Crystal record: LiVNbO4 (P4322)

The starting structure is Materials Project mp-761817.

Method
VASP relaxed the atoms and the lattice in PBE+U, with PBE PAW potentials (Li_sv, O, V_pv, Nb_pv), a 520 eV cutoff, Gaussian smearing of 0.05 eV, U = 3.25 eV on V d and 4×4×3 k-points along the computed cell's own vectors. r2SCAN was run once at that geometry, with no U, from the same starting spins. The spins are collinear and spin–orbit coupling is left out, so no moment has an orbital part. An atom's moment is the part within a sphere round it, so the atoms' moments needn't add up to the cell's. In a test, such moments on V to Ni lay typically 0.2 to 0.4 μB from measured ordered moments. In a test, a search of spin orders like the one below ended with antiparallel spins for three in four known antiferromagnets, and with parallel ones for seven in eight ferromagnets.

Computing times, on virtual CPUs of a shared Intel Xeon server
Method | k-points | Work | Runs | Total CPU time
PBE+U (VASP) | 4×4×3 | 1 cell of 28 atoms, relaxed | 9 | 4.5 h
r2SCAN (VASP) | 4×4×3 | 1 cell of 28 atoms, fixed geometry | 1 | 65 min
A total includes any relaxation, mostly from another method's geometry, and further runs for band edges, spin states, other properties or references, whose cells and meshes can differ.

The PBE+U formation energy is against the pure elements, each relaxed by the same method but with no U on V. It includes the fitted corrections of Wang et al. (2021) that the Materials Project uses: −0.687 eV for each O and −1.700 eV for each V. In a test on known compounds, such values lay typically 0.05 eV per atom from measured enthalpies, and over 0.18 in one case of ten. It doesn't show whether the crystal is stable against other compounds.

Structure
The crystal is tetragonal (P4322). Its 28-atom cell in extended XYZ format, in Å:
28
Lattice="6.1533 0 0 0 6.1533 0 0 0 8.7351" pbc="T T T"
Li 3.077 4.496 0
Li 3.077 1.658 4.368
Li 4.496 3.077 2.184
Li 1.658 3.077 6.551
O 3.09 4.629 2.214
O 3.09 1.524 2.154
O 4.629 3.09 8.705
O 4.629 3.063 4.398
O 4.635 0.001 0.028
O 4.635 6.152 4.339
O 0.001 4.635 2.156
O 0.001 1.518 2.212
O 6.152 4.635 6.579
O 6.152 1.518 6.523
O 1.518 6.152 4.396
O 1.518 0.001 8.707
O 1.524 3.09 0.03
O 1.524 3.063 4.337
O 3.063 4.629 6.521
O 3.063 1.524 6.582
V 4.598 0 2.184
V 0 4.598 0
V 0 1.555 4.368
V 1.555 0 6.551
Nb 4.614 4.614 5.459
Nb 4.614 1.539 7.643
Nb 1.539 4.614 3.276
Nb 1.539 1.539 1.092

Spin moments in μB, in the same order of atoms:
PBE+U: 0.00 0.00 0.00 0.00 −0.01 −0.01 0.01 0.01 0.00 0.00 0.00 0.00 0.00 0.00 0.00 0.00 0.01 0.01 −0.01 −0.01 2.61 −2.62 −2.62 2.61 0.00 0.00 0.00 0.00
r2SCAN: 0.00 0.00 0.00 0.00 −0.01 −0.01 0.01 0.01 0.00 0.00 0.00 0.00 0.00 0.00 0.00 0.00 0.01 0.01 −0.01 −0.01 2.49 −2.50 −2.50 2.49 0.00 0.00 0.00 0.00

Results
Net spin moment of the 28-atom cell: PBE+U gives 0.00 μB, r2SCAN gives 0.00 μB
Formation energy: PBE+U gives −2.687 eV/atom
Volume: PBE+U gives 11.81 Å³ per atom

In PBE+U the state given has antiparallel spins that cancel, and a gap at the computed k-points. Its spins started with sizes of 3 μB on V. The crystal was first relaxed from a start with parallel spins, and two other patterns of signs were then tried at that geometry. The lower lay 64 meV per atom of V below the first state, so it was relaxed in its turn and is the one given. The first had parallel spins, with a net moment of 12.00 μB for this cell. An order that wasn't tried may lie lower. The relaxation kept the symmetry of the atoms and their starting spins. Any distortions of under 0.02 Å were then averaged out.